Computed properties of CrAsSiO (P4/nmm)

The starting structure is a calculated one from the Open Quantum Materials Database.

r2SCAN: meta-GGA DFT (our DFT code), gave the structure
HSE06: hybrid DFT (our DFT code), relaxed for itself
PBEsol: plane-wave DFT (our DFT code), relaxed for itself
PBEsol+SOC: plane-wave DFT (VASP), at the r2SCAN geometry

Computing times, on virtual CPUs of a shared Intel Xeon server
Method | k-points | One run
r2SCAN (our DFT code) | 9×9×4 | 3.7 min on 2 CPUs
PBEsol (our DFT code) | 9×9×4 | 3.1 min on 1 CPU
PBEsol+SOC (VASP) | 9×9×4 | not given
MS-PBEl (VASP) | 9×9×4 | not given
r2SCAN (our DFT code, second run) | 9×9×4 | 2 min on 2 CPUs
HSE06 (our DFT code) | 7×7×3 | 4.4 min on 6 CPUs
HSE06 (VASP) | 10×10×4 | not given
PBEsol+DMFT (w2dynamics) | 8×8×4 | not given
One run is the wall time to compute the 8-atom cell from scratch, at fixed geometry with those k-points, plus any analysis of its bands, orbitals and charges, which differs between methods. HSE06 (VASP) takes its exact exchange from every second k-point along each axis. DMFT's k-points and times are for primitive cells, which can have fewer atoms, and one run covers its bands and all the iterations of its loop.

r2SCAN tends to overstate a metal's moments. HSE06 tends to make a metal's bands too wide and its moments too large, so a GGA is often nearer to measurement. The density of states is a broadened average over interpolated bands, and can be 20% or more from the value at the Fermi level itself. Bulk CrAsSiO was computed with one antiparallel order, which can lower its symmetry. At its relaxed geometry under PBEsol, the parallel order ends about 230 meV per magnetic atom higher, and no other order was tried.

The crystal is tetragonal (P4/nmm). Its primitive cell in POSCAR format:
CrAsSiO
1.0
4.0796 0 0
0 4.0796 0
0 0 8.7839
O Si Cr As
2 2 2 2
Direct
0 0 0.5
0.5 0.5 0.5
0 0 0
0.5 0.5 0
0.5 0 0.5163
0 0.5 0.4838
0.5 0 0.8439
0 0.5 0.1561

Method | Formation energy (eV/atom) | Volume per atom (Å³) | Density of states at E_F (states/eV per atom) | Highest phonon at Γ (cm⁻¹)
r2SCAN | −0.659 | 18.27 | 0.18 | 471
HSE06 | −0.732 | 19.34 | 0.12 | n/a
PBEsol | −0.443 | 17.25 | 0.28 | 493
PBEsol+SOC | n/a | n/a | 0.29 | n/a

It has no band gap in r2SCAN. It has none in HSE06 either. With 12×12×5 k-points in place of 9×9×4, r2SCAN gives a density of states at E_F of 0.14 states/eV per atom. Dynamical mean-field theory (PBEsol+DMFT in w2dynamics; U = 5.7 eV and J = 0.7 eV on Cr d; a static U of 2 eV on As p and 8 eV on O p) describes the paramagnet at 600 K. Such results depend on U and J, and some true Mott insulators stay metals. The paramagnet is a bad metal, in which d electrons of Cr scatter too strongly to form quasiparticles, so it has no mass enhancement. It has unscreened d moments of up to 3.9 μB.

At 0 K, r2SCAN finds no imaginary vibration at the zone centre, though PBEsol finds a vibration that is very soft or unstable.